Relaxed structures: Ag5CuSn2

The amount of Pb in Ag5CuSn2 was varied, by putting it in place of one Sn atom (site 1 of 2) in cells of 32 and 16 atoms. In each cell the atoms and the lattice relaxed.

Pb substituting for Sn (site 1 of 2) in Ag5CuSn2 (Pm), 12.5% Pb, relaxed in r2SCAN:
32
Lattice="5.0862 4.7196 5.9872 -5.0862 4.7196 -5.9872 -5.1719 -4.7196 6.0605" pbc="T T T"
Ag -4.262 4.72 -4.467
Sn -3.394 2.376 -2.948
Cu -5.909 2.402 -1.561
Ag -4.322 4.72 -1.468
Sn -1.677 4.72 -0.057
Ag -3.524 2.345 0.005
Ag -0.892 2.355 1.484
Ag -4.247 4.72 1.55
Ag 0.86 4.72 1.5
Ag -0.892 7.084 1.484
Ag -4.224 0 1.589
Ag -5.961 2.386 1.619
Ag -1.672 0 3.046
Sn 1.692 2.344 3.04
Ag -1.655 4.72 2.988
Ag -6.803 0 3.101
Sn -3.413 -2.373 3.153
Sn -3.413 2.373 3.153
Cu -0.823 2.318 4.426
Ag -4.42 4.72 4.535
Ag 0.789 4.72 4.464
Cu -6.027 -2.361 4.573
Ag -4.382 0 4.551
Cu -6.027 2.361 4.573
Sn 3.406 4.72 5.932
Ag -3.559 -2.339 6.049
Sn -1.694 0 5.976
Ag -3.559 2.339 6.049
Ag 1.562 2.375 5.992
Pb -1.691 4.72 5.968
Ag -0.874 2.334 7.607
Ag -1.742 0 9.064

Pb substituting for Sn (site 1 of 2) in Ag5CuSn2 (Pm), 12.5% Pb, relaxed in PBEsol:
32
Lattice="5.0378 4.6836 5.8865 -5.0378 4.6836 -5.8865 -5.1292 -4.6836 5.964" pbc="T T T"
Ag -4.223 4.684 -4.388
Sn -3.351 2.356 -2.896
Cu -5.856 2.381 -1.508
Ag -4.286 4.684 -1.442
Sn -1.674 4.684 -0.051
Ag -3.482 2.331 0.014
Ag -0.879 2.337 1.464
Ag -4.219 4.684 1.529
Ag 0.846 4.684 1.478
Ag -0.879 7.03 1.464
Ag -4.198 0 1.559
Ag -5.914 2.367 1.574
Ag -1.646 4.684 2.938
Ag -6.742 0 3.044
Ag -1.662 0 2.993
Sn 1.687 2.328 2.99
Sn -3.382 -2.354 3.085
Sn -3.382 2.354 3.085
Cu -0.818 2.303 4.378
Ag 0.779 4.684 4.395
Cu -5.957 -2.342 4.497
Ag -4.34 0 4.478
Cu -5.957 2.342 4.497
Ag -4.381 4.684 4.469
Sn 3.358 4.684 5.84
Sn -1.702 0 5.886
Ag 1.556 2.353 5.9
Pb -1.698 4.684 5.874
Ag -3.53 -2.322 5.954
Ag -3.53 2.322 5.954
Ag -0.876 2.317 7.46
Ag -1.727 0 8.91

Pb substituting for Sn (site 1 of 2) in Ag5CuSn2 (Pm), 25% Pb, relaxed in r2SCAN:
16
Lattice="-5.1328 -4.724 0.0459 5.1328 -4.724 -0.0459 -0.0519 -4.724 6.0618" pbc="T T T"
Ag 0.857 -9.448 1.529
Ag -0.865 -7.106 1.555
Ag 0.876 -4.724 1.562
Ag -0.865 -2.342 1.555
Ag -1.673 -9.448 3.029
Sn -3.426 -7.092 3.141
Sn 1.707 -7.08 3.095
Ag -1.689 -4.724 3.076
Cu -0.853 -11.851 4.492
Ag 0.771 -9.448 4.494
Cu -0.853 -7.045 4.492
Ag 0.732 -4.724 4.533
Ag 1.527 -11.764 6.043
Pb -1.719 -9.448 6.007
Sn 3.426 -9.448 5.97
Ag 1.527 -7.132 6.043

Pb substituting for Sn (site 1 of 2) in Ag5CuSn2 (Pm), 25% Pb, relaxed in PBEsol:
16
Lattice="-5.0877 -4.6832 0.0484 5.0877 -4.6832 -0.0484 -0.0553 -4.6832 5.9646" pbc="T T T"
Ag 1.573 -6.983 -0.015
Ag 1.573 -2.383 -0.015
Ag 0.844 -9.366 1.502
Ag -0.859 -7.043 1.522
Ag 0.862 -4.683 1.535
Ag -0.859 -2.323 1.522
Ag -1.659 -9.366 2.976
Sn 1.697 -7.019 3.037
Ag -1.674 -4.683 3.024
Sn -3.391 -7.031 3.086
Cu -0.842 -11.744 4.432
Ag 0.764 -9.366 4.424
Cu -0.842 -6.989 4.432
Ag 0.721 -4.683 4.463
Pb -1.721 -9.366 5.913
Sn 3.372 -9.366 5.877
